Relaxed structures: CaH2

In CaH2, one Ca atom in 8 was replaced by Ba, La or Bi. All runs used one cell of 24 atoms, in which the atoms and the lattice relaxed.

Ba substituting for Ca in CaH2 (Pnma), 1 in 8, relaxed in PBEsol (GPAW):
24
Lattice="-5.9237 3.6247 -0.036 5.9237 3.6247 0.036 -0.0412 -3.6247 -6.8153" pbc="T T T"
H 0.836 -0.914 -6.316
H 0.836 2.727 -6.316
Ca -1.437 -0.925 -6.08
Ca -1.437 2.737 -6.08
H 2.779 0.906 -5.71
H -3.106 0.906 -5.504
H -0.09 0.906 -4.815
H -0.15 4.531 -4.634
Ca 1.506 -0.916 -4.169
Ca 1.506 2.728 -4.169
H 3.735 2.551 -3.961
H -2.188 2.886 -3.997
H -3.948 0.906 -2.947
H 1.923 0.906 -2.879
Ba -1.509 0.906 -2.663
Ca -1.569 4.531 -2.643
H -5.751 2.532 -2.213
H 0.173 2.905 -2.177
H 3.099 2.633 -1.155
H -2.824 2.804 -1.191
Ca 1.338 4.531 -0.733
Ca 1.49 0.906 -0.648
H -0.911 4.531 -0.467
H -0.717 0.906 -0.354

Bi substituting for Ca in CaH2 (Pnma), 1 in 8, relaxed in PBEsol (GPAW):
24
Lattice="-5.7014 3.5978 -0.0328 5.7014 3.5978 0.0328 -0.0375 -3.5978 -6.7056" pbc="T T T"
H 0.829 -0.906 -6.188
H 0.829 2.705 -6.188
Ca -1.403 -0.877 -6.026
Ca -1.403 2.676 -6.026
H -3.023 0.899 -5.487
H 2.758 0.899 -5.471
H -0.193 0.899 -4.787
H -0.212 4.497 -4.648
Ca 1.443 -0.91 -4.039
Ca 1.443 2.708 -4.039
H -1.966 2.686 -3.845
H 3.736 2.711 -3.812
H 2.018 0.899 -2.875
H 1.555 4.497 -2.836
Bi -1.352 0.899 -2.666
Ca -1.42 4.497 -2.608
H 0.12 -0.949 -2.036
H 0.12 2.748 -2.036
H 2.964 2.588 -1.193
H -2.737 2.809 -1.226
Ca 1.355 0.899 -0.725
Ca 1.451 4.497 -0.678
H -0.874 0.899 -0.5
H -0.789 4.497 -0.501
